Relaxed structures: Ni5CuGa4

Biaxial strain was applied to Ni5CuGa4 in the (001) plane. Positive strain is tensile. The atoms and the rest of the lattice relaxed, so that the only stress is the imposed one.

Ni5CuGa4 (P4/mmm), relaxed in r2SCAN (VASP):
{"group": "P4/mmm", "cell": {"a": 2.879, "c": 14.13}, "sites": [["Cu", "1d", 0.5, 0.5, 0.5], ["Ga", "2h", 0.5, 0.5, 0.1023], ["Ga", "2h", 0.5, 0.5, 0.3073], ["Ni", "1a", 0, 0, 0], ["Ni", "2g", 0, 0, 0.2046], ["Ni", "2g", 0, 0, 0.4018]]}

Ni5CuGa4 (P4/mmm), relaxed in PBEsol (VASP):
{"group": "P4/mmm", "cell": {"a": 2.879, "c": 14.05}, "sites": [["Cu", "1d", 0.5, 0.5, 0.5], ["Ga", "2h", 0.5, 0.5, 0.1024], ["Ga", "2h", 0.5, 0.5, 0.3077], ["Ni", "1a", 0, 0, 0], ["Ni", "2g", 0, 0, 0.2048], ["Ni", "2g", 0, 0, 0.4022]]}

Ni5CuGa4 (P4/mmm), relaxed in SOGGA (VASP):
{"group": "P4/mmm", "cell": {"a": 2.867, "c": 14.035}, "sites": [["Cu", "1d", 0.5, 0.5, 0.5], ["Ga", "2h", 0.5, 0.5, 0.1023], ["Ga", "2h", 0.5, 0.5, 0.3075], ["Ni", "1a", 0, 0, 0], ["Ni", "2g", 0, 0, 0.2047], ["Ni", "2g", 0, 0, 0.4024]]}

Ni5CuGa4 (P4/mmm), -0.8% biaxial strain in the (001) plane, relaxed in r2SCAN (VASP):
{"group": "P4/mmm", "cell": {"a": 2.857, "c": 14.319}, "sites": [["Cu", "1d", 0.5, 0.5, 0.5], ["Ga", "2h", 0.5, 0.5, 0.1021], ["Ga", "2h", 0.5, 0.5, 0.307], ["Ni", "1a", 0, 0, 0], ["Ni", "2g", 0, 0, 0.2042], ["Ni", "2g", 0, 0, 0.4017]]}

Ni5CuGa4 (P4/mmm), -0.8% biaxial strain in the (001) plane, relaxed in PBEsol (VASP):
{"group": "P4/mmm", "cell": {"a": 2.856, "c": 14.247}, "sites": [["Cu", "1d", 0.5, 0.5, 0.5], ["Ga", "2h", 0.5, 0.5, 0.1021], ["Ga", "2h", 0.5, 0.5, 0.3071], ["Ni", "1a", 0, 0, 0], ["Ni", "2g", 0, 0, 0.2042], ["Ni", "2g", 0, 0, 0.402]]}

Ni5CuGa4 (P4/mmm), -0.8% biaxial strain in the (001) plane, relaxed in SOGGA (VASP):
{"group": "P4/mmm", "cell": {"a": 2.845, "c": 14.227}, "sites": [["Cu", "1d", 0.5, 0.5, 0.5], ["Ga", "2h", 0.5, 0.5, 0.1021], ["Ga", "2h", 0.5, 0.5, 0.307], ["Ni", "1a", 0, 0, 0], ["Ni", "2g", 0, 0, 0.2042], ["Ni", "2g", 0, 0, 0.4022]]}

Ni5CuGa4 (P4/mmm), -1.6% biaxial strain in the (001) plane, relaxed in r2SCAN (VASP):
{"group": "P4/mmm", "cell": {"a": 2.834, "c": 14.51}, "sites": [["Cu", "1d", 0.5, 0.5, 0.5], ["Ga", "2h", 0.5, 0.5, 0.1019], ["Ga", "2h", 0.5, 0.5, 0.3065], ["Ni", "1a", 0, 0, 0], ["Ni", "2g", 0, 0, 0.2038], ["Ni", "2g", 0, 0, 0.4015]]}

Ni5CuGa4 (P4/mmm), -1.6% biaxial strain in the (001) plane, relaxed in PBEsol (VASP):
{"group": "P4/mmm", "cell": {"a": 2.833, "c": 14.439}, "sites": [["Cu", "1d", 0.5, 0.5, 0.5], ["Ga", "2h", 0.5, 0.5, 0.1019], ["Ga", "2h", 0.5, 0.5, 0.3066], ["Ni", "1a", 0, 0, 0], ["Ni", "2g", 0, 0, 0.2038], ["Ni", "2g", 0, 0, 0.4018]]}

Ni5CuGa4 (P4/mmm), -1.6% biaxial strain in the (001) plane, relaxed in SOGGA (VASP):
{"group": "P4/mmm", "cell": {"a": 2.822, "c": 14.416}, "sites": [["Cu", "1d", 0.5, 0.5, 0.5], ["Ga", "2h", 0.5, 0.5, 0.1018], ["Ga", "2h", 0.5, 0.5, 0.3065], ["Ni", "1a", 0, 0, 0], ["Ni", "2g", 0, 0, 0.2038], ["Ni", "2g", 0, 0, 0.4019]]}

Ni5CuGa4 (P4/mmm), -2.4% biaxial strain in the (001) plane, relaxed in r2SCAN (VASP):
{"group": "P4/mmm", "cell": {"a": 2.811, "c": 14.72}, "sites": [["Cu", "1d", 0.5, 0.5, 0.5], ["Ga", "2h", 0.5, 0.5, 0.1015], ["Ga", "2h", 0.5, 0.5, 0.3058], ["Ni", "1a", 0, 0, 0], ["Ni", "2g", 0, 0, 0.2033], ["Ni", "2g", 0, 0, 0.4012]]}

Ni5CuGa4 (P4/mmm), -2.4% biaxial strain in the (001) plane, relaxed in PBEsol (VASP):
{"group": "P4/mmm", "cell": {"a": 2.81, "c": 14.646}, "sites": [["Cu", "1d", 0.5, 0.5, 0.5], ["Ga", "2h", 0.5, 0.5, 0.1017], ["Ga", "2h", 0.5, 0.5, 0.3062], ["Ni", "1a", 0, 0, 0], ["Ni", "2g", 0, 0, 0.2036], ["Ni", "2g", 0, 0, 0.4016]]}

Ni5CuGa4 (P4/mmm), -2.4% biaxial strain in the (001) plane, relaxed in SOGGA (VASP):
{"group": "P4/mmm", "cell": {"a": 2.799, "c": 14.622}, "sites": [["Cu", "1d", 0.5, 0.5, 0.5], ["Ga", "2h", 0.5, 0.5, 0.1017], ["Ga", "2h", 0.5, 0.5, 0.3061], ["Ni", "1a", 0, 0, 0], ["Ni", "2g", 0, 0, 0.2036], ["Ni", "2g", 0, 0, 0.4018]]}

Ni5CuGa4 (P4/mmm), -2.4% biaxial strain in the (001) plane, other dimensions held, relaxed in r2SCAN (VASP):
{"group": "P4/mmm", "cell": {"a": 2.811, "c": 14.123}, "sites": [["Cu", "1d", 0.5, 0.5, 0.5], ["Ga", "2h", 0.5, 0.5, 0.1018], ["Ga", "2h", 0.5, 0.5, 0.3063], ["Ni", "1a", 0, 0, 0], ["Ni", "2g", 0, 0, 0.2037], ["Ni", "2g", 0, 0, 0.4018]]}

Ni5CuGa4 (P4/mmm), -2.4% biaxial strain in the (001) plane, other dimensions held, relaxed in PBEsol (VASP):
{"group": "P4/mmm", "cell": {"a": 2.81, "c": 14.049}, "sites": [["Cu", "1d", 0.5, 0.5, 0.5], ["Ga", "2h", 0.5, 0.5, 0.102], ["Ga", "2h", 0.5, 0.5, 0.3067], ["Ni", "1a", 0, 0, 0], ["Ni", "2g", 0, 0, 0.204], ["Ni", "2g", 0, 0, 0.4022]]}

Ni5CuGa4 (P4/mmm), -2.4% biaxial strain in the (001) plane, other dimensions held, relaxed in SOGGA (VASP):
{"group": "P4/mmm", "cell": {"a": 2.799, "c": 14.032}, "sites": [["Cu", "1d", 0.5, 0.5, 0.5], ["Ga", "2h", 0.5, 0.5, 0.1019], ["Ga", "2h", 0.5, 0.5, 0.3065], ["Ni", "1a", 0, 0, 0], ["Ni", "2g", 0, 0, 0.204], ["Ni", "2g", 0, 0, 0.4023]]}
